Relaxed structures: NbSi2

One point defect at a time was put into NbSi2: Si vacancy; Nb vacancy; N interstitial. The perfect cell has 27 atoms. Its lattice was held, and the atoms relaxed.

NbSi2 (P3212), relaxed in PBE (Quantum ESPRESSO):
{"group": "P3_212", "cell": {"a": 4.811, "c": 6.609}, "sites": [["Nb", "3a", 0.5001, 0.0002, "1/3"], ["Si", "3a", 0.1593, 0.3186, "1/3"], ["Si", "3a", 0.3184, 0.1592, 0]]}

A neutral Si vacancy in NbSi2 (P3212), 27-atom cell, relaxed in PBE (Quantum ESPRESSO):
{"group": "C2", "cell": {"a": 14.066, "b": 8.333, "c": 8.174, "beta": 123.94}, "sites": [["Nb", "2b", 0, 0.9885, 0.5], ["Nb", "4c", 0.0299, 0.7531, 0.227], ["Nb", "4c", 0.1373, 0.2507, 0.1083], ["Nb", "4c", 0.17, 0.4989, 0.8398], ["Nb", "4c", 0.199, 0.2514, 0.5588], ["Si", "2b", 0, 0.6503, 0.5], ["Si", "4c", 0.0271, 0.0864, 0.2255], ["Si", "4c", 0.0308, 0.4176, 0.236], ["Si", "4c", 0.1328, 0.9229, 0.1011], ["Si", "4c", 0.1394, 0.5783, 0.1167], ["Si", "4c", 0.1615, 0.1643, 0.8231], ["Si", "4c", 0.1673, 0.8389, 0.8348], ["Si", "4c", 0.1891, 0.577, 0.55], ["Si", "4c", 0.1993, 0.9208, 0.566]]}

A neutral Nb vacancy in NbSi2 (P3212), 27-atom cell, relaxed in PBE (Quantum ESPRESSO):
{"group": "C2", "cell": {"a": 14.066, "b": 8.333, "c": 8.174, "beta": 123.94}, "sites": [["Nb", "4c", 0.0282, 0.8601, 0.7204], ["Nb", "4c", 0.1392, 0.3605, 0.6087], ["Nb", "4c", 0.1677, 0.6116, 0.3365], ["Nb", "4c", 0.1953, 0.3628, 0.0527], ["Si", "2a", 0, 0.4514, 0], ["Si", "2a", 0, 0.7686, 0], ["Si", "4c", 0.0279, 0.1892, 0.7349], ["Si", "4c", 0.0319, 0.5288, 0.7306], ["Si", "4c", 0.135, 0.032, 0.6037], ["Si", "4c", 0.143, 0.6926, 0.6191], ["Si", "4c", 0.1647, 0.9527, 0.3319], ["Si", "4c", 0.1655, 0.2698, 0.327], ["Si", "4c", 0.185, 0.0339, 0.0485], ["Si", "4c", 0.1906, 0.6903, 0.0484]]}

A neutral N interstitial in NbSi2 (P3212), 27-atom cell, relaxed in PBE (Quantum ESPRESSO):
28
Lattice="4.8112 0 6.6086 -2.4056 4.1667 6.6086 -2.4056 -4.1667 6.6086" pbc="T T T"
Si 0.044 1.358 3.393
Nb -1.123 -2.084 5.317
Si 1.209 -0.643 5.5
Si -1.062 0.645 5.51
N -1.125 -2.076 7.337
Nb 1.197 -2.081 7.709
Si 3.684 -0.662 7.686
Si 1.294 0.666 7.705
Nb -1.11 2.079 7.673
Si -1.31 -3.698 7.922
Si -0.914 -0.465 7.94
Nb -2.343 0.041 9.948
Nb 2.493 -0.014 9.92
Si 0.096 1.363 9.922
Si -2.306 2.832 9.856
Si 0.132 -1.355 10.003
Si 1.364 -3.521 12.116
Si -3.594 -0.656 12.116
Si 1.236 -0.639 12.123
Si -1.047 0.649 12.114
Nb 1.294 2.081 12.128
Nb -1.118 -2.079 12.155
Nb 1.372 -2.083 14.324
Si -1.07 -0.658 14.326
Si 1.253 0.651 14.308
Si 0.09 -1.341 16.513
Si 0.058 1.305 16.451
Nb -2.3 -0.029 16.56
